Relaxed structures: Cs2TiCl6

Biaxial strain was applied to Cs2TiCl6 in the (001) plane. Positive strain is tensile. The atoms and the rest of the lattice relaxed, so that the only stress is the imposed one.

Cs2TiCl6 (Fm-3m), relaxed in PBE (CP2K):
{"group": "Fm-3m", "cell": {"a": 10.637}, "sites": [["Cl", "24e", 0, 0, 0.2228], ["Cs", "8c", 0.25, 0.25, 0.25], ["Ti", "4a", 0, 0, 0]]}

Cs2TiCl6 (Fm-3m), -0.8% biaxial strain in the (001) plane, relaxed in r2SCAN (VASP):
{"group": "I4/mmm", "cell": {"a": 7.235, "c": 10.397}, "sites": [["Cl", "4e", 0, 0, 0.2269], ["Cl", "8h", 0.23, 0.23, 0], ["Cs", "4d", 0, 0.5, 0.25], ["Ti", "2a", 0, 0, 0]]}

Cs2TiCl6 (Fm-3m), -0.8% biaxial strain in the (001) plane, relaxed in PBEsol (VASP):
{"group": "I4/mmm", "cell": {"a": 7.138, "c": 10.256}, "sites": [["Cl", "4e", 0, 0, 0.2285], ["Cl", "8h", 0.2316, 0.2316, 0], ["Cs", "4d", 0, 0.5, 0.25], ["Ti", "2a", 0, 0, 0]]}

Cs2TiCl6 (Fm-3m), -0.8% biaxial strain in the (001) plane, relaxed in PBE (CP2K):
{"group": "I4/mmm", "cell": {"a": 7.463, "c": 10.716}, "sites": [["Cl", "4e", 0, 0, 0.2215], ["Cl", "8h", 0.2243, 0.2243, 0], ["Cs", "4d", 0, 0.5, 0.25], ["Ti", "2a", 0, 0, 0]]}

Cs2TiCl6 (Fm-3m), +0.8% biaxial strain in the (001) plane, relaxed in r2SCAN (VASP):
{"group": "I4/mmm", "cell": {"a": 7.352, "c": 10.233}, "sites": [["Cl", "4e", 0, 0, 0.23], ["Cl", "8h", 0.2268, 0.2268, 0], ["Cs", "4d", 0, 0.5, 0.25], ["Ti", "2a", 0, 0, 0]]}

Cs2TiCl6 (Fm-3m), +0.8% biaxial strain in the (001) plane, relaxed in PBEsol (VASP):
{"group": "I4/mmm", "cell": {"a": 7.253, "c": 10.1}, "sites": [["Cl", "4e", 0, 0, 0.2314], ["Cl", "8h", 0.2284, 0.2284, 0], ["Cs", "4d", 0, 0.5, 0.25], ["Ti", "2a", 0, 0, 0]]}

Cs2TiCl6 (Fm-3m), +0.8% biaxial strain in the (001) plane, relaxed in PBE (CP2K):
{"group": "I4/mmm", "cell": {"a": 7.584, "c": 10.557}, "sites": [["Cl", "4e", 0, 0, 0.2242], ["Cl", "8h", 0.2212, 0.2212, 0], ["Cs", "4d", 0, 0.5, 0.25], ["Ti", "2a", 0, 0, 0]]}

Cs2TiCl6 (Fm-3m), +1.6% biaxial strain in the (001) plane, relaxed in r2SCAN (VASP):
{"group": "I4/mmm", "cell": {"a": 7.41, "c": 10.151}, "sites": [["Cl", "4e", 0, 0, 0.2315], ["Cl", "8h", 0.2252, 0.2252, 0], ["Cs", "4d", 0, 0.5, 0.25], ["Ti", "2a", 0, 0, 0]]}

Cs2TiCl6 (Fm-3m), +1.6% biaxial strain in the (001) plane, relaxed in PBEsol (VASP):
{"group": "I4/mmm", "cell": {"a": 7.311, "c": 10.02}, "sites": [["Cl", "4e", 0, 0, 0.233], ["Cl", "8h", 0.2268, 0.2268, 0], ["Cs", "4d", 0, 0.5, 0.25], ["Ti", "2a", 0, 0, 0]]}

Cs2TiCl6 (Fm-3m), +1.6% biaxial strain in the (001) plane, relaxed in PBE (CP2K):
{"group": "I4/mmm", "cell": {"a": 7.644, "c": 10.482}, "sites": [["Cl", "4e", 0, 0, 0.2255], ["Cl", "8h", 0.2196, 0.2196, 0], ["Cs", "4d", 0, 0.5, 0.25], ["Ti", "2a", 0, 0, 0]]}

Cs2TiCl6 (Fm-3m), +1.6% biaxial strain in the (001) plane, other dimensions held, relaxed in r2SCAN (VASP):
{"group": "I4/mmm", "cell": {"a": 7.41, "c": 10.314}, "sites": [["Cl", "4e", 0, 0, 0.2283], ["Cl", "8h", 0.2252, 0.2252, 0], ["Cs", "4d", 0, 0.5, 0.25], ["Ti", "2a", 0, 0, 0]]}

Cs2TiCl6 (Fm-3m), +1.6% biaxial strain in the (001) plane, other dimensions held, relaxed in PBEsol (VASP):
{"group": "I4/mmm", "cell": {"a": 7.311, "c": 10.176}, "sites": [["Cl", "4e", 0, 0, 0.2298], ["Cl", "8h", 0.2267, 0.2267, 0], ["Cs", "4d", 0, 0.5, 0.25], ["Ti", "2a", 0, 0, 0]]}

Cs2TiCl6 (Fm-3m), +1.6% biaxial strain in the (001) plane, other dimensions held, relaxed in PBE (CP2K):
{"group": "I4/mmm", "cell": {"a": 7.644, "c": 10.64}, "sites": [["Cl", "4e", 0, 0, 0.2225], ["Cl", "8h", 0.2196, 0.2196, 0], ["Cs", "4d", 0, 0.5, 0.25], ["Ti", "2a", 0, 0, 0]]}
